Relaxed structures: Ti6Bi2N

One point defect at a time was put into Ti6Bi2N: Bi interstitial; H interstitial; O interstitial. The perfect cell has 27 atoms. Its lattice was held, and the atoms relaxed.

Ti6Bi2N (P-3m1), relaxed in PBEsol:
{"group": "P-3m1", "cell": {"a": 5.943, "c": 4.806}, "sites": [["Bi", "2d", "1/3", "2/3", 0.7567], ["N", "1a", 0, 0, 0], ["Ti", "6i", 0.1589, 0.3178, 0.2593]]}

Ti6Bi2N (P-3m1), relaxed in r2SCAN+D3(BJ):
{"group": "P-3m1", "cell": {"a": 5.929, "c": 4.842}, "sites": [["Bi", "2d", "1/3", "2/3", 0.7579], ["N", "1a", 0, 0, 0], ["Ti", "6i", 0.1597, 0.3194, 0.2611]]}

A neutral Bi interstitial in Ti6Bi2N (P-3m1), 27-atom cell, relaxed in r2SCAN:
{"group": "P-1", "cell": {"a": 7.713, "b": 7.713, "c": 7.713, "alpha": 84.26, "beta": 84.26, "gamma": 84.26}, "sites": [["Bi", "1c", 0, 0.5, 0], ["Bi", "2i", 0.1469, 0.7827, 0.4416], ["Bi", "2i", 0.3505, 0.6501, 0.9099], ["Bi", "2i", 0.4113, 0.1072, 0.7736], ["N", "1a", 0, 0, 0], ["N", "2i", 0.3086, 0.3441, 0.3779], ["Ti", "2i", 0.0551, 0.2048, 0.8372], ["Ti", "2i", 0.0552, 0.855, 0.7895], ["Ti", "2i", 0.0673, 0.4501, 0.3491], ["Ti", "2i", 0.2043, 0.1238, 0.4778], ["Ti", "2i", 0.2479, 0.9509, 0.0919], ["Ti", "2i", 0.2879, 0.4526, 0.6207], ["Ti", "2i", 0.2982, 0.2793, 0.1165], ["Ti", "2i", 0.3973, 0.5711, 0.2652], ["Ti", "2i", 0.4651, 0.7927, 0.5766]]}

A neutral Bi interstitial in Ti6Bi2N (P-3m1), 27-atom cell, relaxed in PBEsol:
{"group": "P-1", "cell": {"a": 7.643, "b": 7.643, "c": 7.643, "alpha": 84.66, "beta": 84.66, "gamma": 84.66}, "sites": [["Bi", "1b", 0, 0, 0.5], ["Bi", "2i", 0.0903, 0.6488, 0.3505], ["Bi", "2i", 0.2272, 0.5888, 0.8944], ["Bi", "2i", 0.441, 0.1478, 0.7821], ["N", "1a", 0, 0, 0], ["N", "2i", 0.3746, 0.308, 0.3445], ["Ti", "2i", 0.0912, 0.2476, 0.9506], ["Ti", "2i", 0.1152, 0.2977, 0.2791], ["Ti", "2i", 0.1631, 0.9439, 0.7954], ["Ti", "2i", 0.2113, 0.9419, 0.1432], ["Ti", "2i", 0.2645, 0.3975, 0.572], ["Ti", "2i", 0.3485, 0.0656, 0.4498], ["Ti", "2i", 0.3823, 0.7109, 0.5486], ["Ti", "2i", 0.4225, 0.5342, 0.2081], ["Ti", "2i", 0.4743, 0.203, 0.124]]}

A neutral Bi interstitial in Ti6Bi2N (P-3m1), 27-atom cell, relaxed in r2SCAN+D3(BJ):
{"group": "P-1", "cell": {"a": 7.655, "b": 7.655, "c": 7.655, "alpha": 84.25, "beta": 84.25, "gamma": 84.25}, "sites": [["Bi", "1c", 0, 0.5, 0], ["Bi", "2i", 0.1453, 0.7825, 0.4405], ["Bi", "2i", 0.3499, 0.6494, 0.9106], ["Bi", "2i", 0.4126, 0.1042, 0.773], ["N", "1a", 0, 0, 0], ["N", "2i", 0.3092, 0.3446, 0.3775], ["Ti", "2i", 0.0563, 0.8558, 0.7879], ["Ti", "2i", 0.057, 0.2052, 0.8371], ["Ti", "2i", 0.067, 0.4498, 0.3485], ["Ti", "2i", 0.2059, 0.1223, 0.4764], ["Ti", "2i", 0.2487, 0.9501, 0.0919], ["Ti", "2i", 0.2865, 0.4522, 0.6227], ["Ti", "2i", 0.2998, 0.2788, 0.114], ["Ti", "2i", 0.3987, 0.5725, 0.2654], ["Ti", "2i", 0.4632, 0.7909, 0.5759]]}

A neutral H interstitial in Ti6Bi2N (P-3m1), 27-atom cell, relaxed in r2SCAN:
{"group": "R-3", "cell": {"a": 10.347, "c": 14.635}, "sites": [["Bi", "18f", 0.0001, 0.334, 0.9143], ["H", "3a", 0, 0, 0], ["N", "3b", 0, 0, 0.5], ["N", "6c", 0, 0, 0.1687], ["Ti", "18f", 0.0004, 0.1597, 0.7466], ["Ti", "18f", 0.0004, 0.1593, 0.08], ["Ti", "18f", 0.0007, 0.8414, 0.5868]]}

A neutral H interstitial in Ti6Bi2N (P-3m1), 27-atom cell, relaxed in PBEsol:
{"group": "R-3", "cell": {"a": 10.293, "c": 14.418}, "sites": [["Bi", "18f", 0.0002, 0.3339, 0.9145], ["H", "3a", 0, 0, 0], ["N", "3b", 0, 0, 0.5], ["N", "6c", 0, 0, 0.1685], ["Ti", "18f", 0.0003, 0.1596, 0.7469], ["Ti", "18f", 0.0005, 0.1594, 0.0807], ["Ti", "18f", 0.0007, 0.8415, 0.5862]]}

A neutral H interstitial in Ti6Bi2N (P-3m1), 27-atom cell, relaxed in r2SCAN+D3(BJ):
{"group": "R-3", "cell": {"a": 10.269, "c": 14.527}, "sites": [["Bi", "18f", 0.0001, 0.334, 0.9141], ["H", "3a", 0, 0, 0], ["N", "3b", 0, 0, 0.5], ["N", "6c", 0, 0, 0.1686], ["Ti", "18f", 0.0004, 0.1605, 0.7465], ["Ti", "18f", 0.0004, 0.1601, 0.08], ["Ti", "18f", 0.0007, 0.8407, 0.5869]]}

A neutral O interstitial in Ti6Bi2N (P-3m1), 27-atom cell, relaxed in r2SCAN:
{"group": "R-3", "cell": {"a": 10.347, "c": 14.635}, "sites": [["Bi", "18f", 0.0002, 0.6648, 0.084], ["N", "3b", 0, 0, 0.5], ["N", "6c", 0, 0, 0.1742], ["O", "3a", 0, 0, 0], ["Ti", "18f", 0.0004, 0.8391, 0.2524], ["Ti", "18f", 0.0004, 0.1582, 0.4135], ["Ti", "18f", 0.0014, 0.1619, 0.0836]]}

A neutral O interstitial in Ti6Bi2N (P-3m1), 27-atom cell, relaxed in PBEsol:
{"group": "R-3", "cell": {"a": 10.293, "c": 14.418}, "sites": [["Bi", "18f", 0.0001, 0.336, 0.9162], ["N", "3b", 0, 0, 0.5], ["N", "6c", 0, 0, 0.1741], ["O", "3a", 0, 0, 0], ["Ti", "18f", 0.0001, 0.1617, 0.748], ["Ti", "18f", 0.0004, 0.8421, 0.5859], ["Ti", "18f", 0.0016, 0.1611, 0.0838]]}

A neutral O interstitial in Ti6Bi2N (P-3m1), 27-atom cell, relaxed in r2SCAN+D3(BJ):
{"group": "R-3", "cell": {"a": 10.269, "c": 14.527}, "sites": [["Bi", "18f", 0.0003, 0.665, 0.0842], ["N", "3b", 0, 0, 0.5], ["N", "6c", 0, 0, 0.1744], ["O", "3a", 0, 0, 0], ["Ti", "18f", 0.0005, 0.8384, 0.2527], ["Ti", "18f", 0.0005, 0.1591, 0.4135], ["Ti", "18f", 0.0011, 0.1626, 0.0836]]}
